Relaxed structures: Fe2Co2Al

In Fe2Co2Al, every Co atom was replaced by Mn, Ni or Pd. Each began in the structure of Fe2Co2Al, and the atoms and the lattice relaxed within its symmetry.

Fe2Co2Al (R-3m), spin-polarized, relaxed in r2SCAN+rVV10:
{"group": "R-3m", "cell": {"a": 3.997, "c": 12.485}, "sites": [["Al", "3a", 0, 0, 0], ["Co", "6c", 0, 0, 0.4031], ["Fe", "6c", 0, 0, 0.2071]]}

Fe2Co2Al (R-3m), spin-polarized, relaxed in HSE06:
{"group": "R-3m", "cell": {"a": 4.065, "c": 12.755}, "sites": [["Al", "3a", 0, 0, 0], ["Co", "6c", 0, 0, 0.4042], ["Fe", "6c", 0, 0, 0.2104]]}

Fe2Co2Al (R-3m), spin-polarized, relaxed in HISS:
{"group": "R-3m", "cell": {"a": 4.077, "c": 12.851}, "sites": [["Al", "3a", 0, 0, 0], ["Co", "6c", 0, 0, 0.4042], ["Fe", "6c", 0, 0, 0.2105]]}

Fe2Mn2Al (R-3m), spin-polarized, relaxed in PBEsol:
{"group": "R-3m", "cell": {"a": 3.958, "c": 12.181}, "sites": [["Al", "3a", 0, 0, 0], ["Fe", "6c", 0, 0, 0.2023], ["Mn", "6c", 0, 0, 0.4064]]}

Fe2Mn2Al (R-3m), spin-polarized, relaxed in r2SCAN+rVV10:
{"group": "R-3m", "cell": {"a": 4.147, "c": 13.043}, "sites": [["Al", "3a", 0, 0, 0], ["Fe", "6c", 0, 0, 0.1952], ["Mn", "6c", 0, 0, 0.4004]]}

Fe2Mn2Al (R-3m), spin-polarized, relaxed in HISS:
{"group": "R-3m", "cell": {"a": 4.341, "c": 13.976}, "sites": [["Al", "3a", 0, 0, 0], ["Fe", "6c", 0, 0, 0.1965], ["Mn", "6c", 0, 0, 0.3962]]}

Fe2Ni2Al (R-3m), spin-polarized, relaxed in PBEsol:
{"group": "R-3m", "cell": {"a": 3.96, "c": 12.425}, "sites": [["Al", "3a", 0, 0, 0], ["Fe", "6c", 0, 0, 0.2005], ["Ni", "6c", 0, 0, 0.4001]]}

Fe2Ni2Al (R-3m), spin-polarized, relaxed in r2SCAN+rVV10:
{"group": "R-3m", "cell": {"a": 3.979, "c": 12.594}, "sites": [["Al", "3a", 0, 0, 0], ["Fe", "6c", 0, 0, 0.2021], ["Ni", "6c", 0, 0, 0.3989]]}

Fe2Ni2Al (R-3m), spin-polarized, relaxed in HISS:
{"group": "R-3m", "cell": {"a": 3.992, "c": 13.026}, "sites": [["Al", "3a", 0, 0, 0], ["Fe", "6c", 0, 0, 0.2029], ["Ni", "6c", 0, 0, 0.3953]]}

Fe2Pd2Al (R-3m), spin-polarized, relaxed in PBEsol:
{"group": "R-3m", "cell": {"a": 4.151, "c": 13.231}, "sites": [["Al", "3a", 0, 0, 0], ["Fe", "6c", 0, 0, 0.1935], ["Pd", "6c", 0, 0, 0.3964]]}

Fe2Pd2Al (R-3m), spin-polarized, relaxed in r2SCAN+rVV10:
{"group": "R-3m", "cell": {"a": 4.174, "c": 13.409}, "sites": [["Al", "3a", 0, 0, 0], ["Fe", "6c", 0, 0, 0.1963], ["Pd", "6c", 0, 0, 0.3961]]}

Fe2Pd2Al (R-3m), spin-polarized, relaxed in HSE06:
{"group": "R-3m", "cell": {"a": 4.189, "c": 13.873}, "sites": [["Al", "3a", 0, 0, 0], ["Fe", "6c", 0, 0, 0.1983], ["Pd", "6c", 0, 0, 0.3954]]}

Fe2Pd2Al (R-3m), spin-polarized, relaxed in HISS:
{"group": "R-3m", "cell": {"a": 4.175, "c": 14.032}, "sites": [["Al", "3a", 0, 0, 0], ["Fe", "6c", 0, 0, 0.1981], ["Pd", "6c", 0, 0, 0.3947]]}

Fe2Pd2Al (R-3m), held on the lattice of Fe2Co2Al, spin-polarized, relaxed in r2SCAN:
{"group": "R-3m", "cell": {"a": 4.009, "c": 12.525}, "sites": [["Al", "3a", 0, 0, 0], ["Fe", "6c", 0, 0, 0.1934], ["Pd", "6c", 0, 0, 0.3955]]}

Fe2Pd2Al (R-3m), held on the lattice of Fe2Co2Al, spin-polarized, relaxed in PBEsol:
{"group": "R-3m", "cell": {"a": 3.956, "c": 12.356}, "sites": [["Al", "3a", 0, 0, 0], ["Fe", "6c", 0, 0, 0.19], ["Pd", "6c", 0, 0, 0.3956]]}

Fe2Pd2Al (R-3m), held on the lattice of Fe2Co2Al, spin-polarized, relaxed in r2SCAN+rVV10:
{"group": "R-3m", "cell": {"a": 3.997, "c": 12.485}, "sites": [["Al", "3a", 0, 0, 0], ["Fe", "6c", 0, 0, 0.1933], ["Pd", "6c", 0, 0, 0.3955]]}

Fe2Pd2Al (R-3m), held on the lattice of Fe2Co2Al, spin-polarized, relaxed in HISS:
{"group": "R-3m", "cell": {"a": 4.076, "c": 12.846}, "sites": [["Al", "3a", 0, 0, 0], ["Fe", "6c", 0, 0, 0.1963], ["Pd", "6c", 0, 0, 0.3948]]}
